Relaxed structures: Sc3TlC

In Sc3TlC, every Sc atom was replaced by Y or Lu. Each began in the structure of Sc3TlC, and the atoms and the lattice relaxed within its symmetry.

Sc3TlC (Pm-3m), relaxed in r2SCAN (VASP):
{"group": "Pm-3m", "cell": {"a": 4.544}, "sites": [["C", "1b", 0.5, 0.5, 0.5], ["Sc", "3c", 0, 0.5, 0.5], ["Tl", "1a", 0, 0, 0]]}

Sc3TlC (Pm-3m), relaxed in PBEsol (GPAW):
{"group": "Pm-3m", "cell": {"a": 4.496}, "sites": [["C", "1b", 0.5, 0.5, 0.5], ["Sc", "3c", 0, 0.5, 0.5], ["Tl", "1a", 0, 0, 0]]}

Sc3TlC (Pm-3m), relaxed in optB88-vdW (VASP):
{"group": "Pm-3m", "cell": {"a": 4.534}, "sites": [["C", "1b", 0.5, 0.5, 0.5], ["Sc", "3c", 0, 0.5, 0.5], ["Tl", "1a", 0, 0, 0]]}

Y3TlC (Pm-3m), relaxed in r2SCAN (VASP):
{"group": "Pm-3m", "cell": {"a": 4.91}, "sites": [["C", "1b", 0.5, 0.5, 0.5], ["Tl", "1a", 0, 0, 0], ["Y", "3c", 0, 0.5, 0.5]]}

Y3TlC (Pm-3m), relaxed in optB88-vdW (VASP):
{"group": "Pm-3m", "cell": {"a": 4.899}, "sites": [["C", "1b", 0.5, 0.5, 0.5], ["Tl", "1a", 0, 0, 0], ["Y", "3c", 0, 0.5, 0.5]]}

Lu3TlC (Pm-3m), relaxed in r2SCAN (VASP):
{"group": "Pm-3m", "cell": {"a": 4.761}, "sites": [["C", "1b", 0.5, 0.5, 0.5], ["Lu", "3c", 0, 0.5, 0.5], ["Tl", "1a", 0, 0, 0]]}

Lu3TlC (Pm-3m), relaxed in optB88-vdW (VASP):
{"group": "Pm-3m", "cell": {"a": 4.758}, "sites": [["C", "1b", 0.5, 0.5, 0.5], ["Lu", "3c", 0, 0.5, 0.5], ["Tl", "1a", 0, 0, 0]]}

Y3TlC (Pm-3m), held on the lattice of Sc3TlC, relaxed in r2SCAN (VASP):
{"group": "Pm-3m", "cell": {"a": 4.544}, "sites": [["C", "1b", 0.5, 0.5, 0.5], ["Tl", "1a", 0, 0, 0], ["Y", "3c", 0, 0.5, 0.5]]}

Y3TlC (Pm-3m), held on the lattice of Sc3TlC, relaxed in PBEsol (GPAW):
{"group": "Pm-3m", "cell": {"a": 4.496}, "sites": [["C", "1b", 0.5, 0.5, 0.5], ["Tl", "1a", 0, 0, 0], ["Y", "3c", 0, 0.5, 0.5]]}

Y3TlC (Pm-3m), held on the lattice of Sc3TlC, relaxed in optB88-vdW (VASP):
{"group": "Pm-3m", "cell": {"a": 4.534}, "sites": [["C", "1b", 0.5, 0.5, 0.5], ["Tl", "1a", 0, 0, 0], ["Y", "3c", 0, 0.5, 0.5]]}
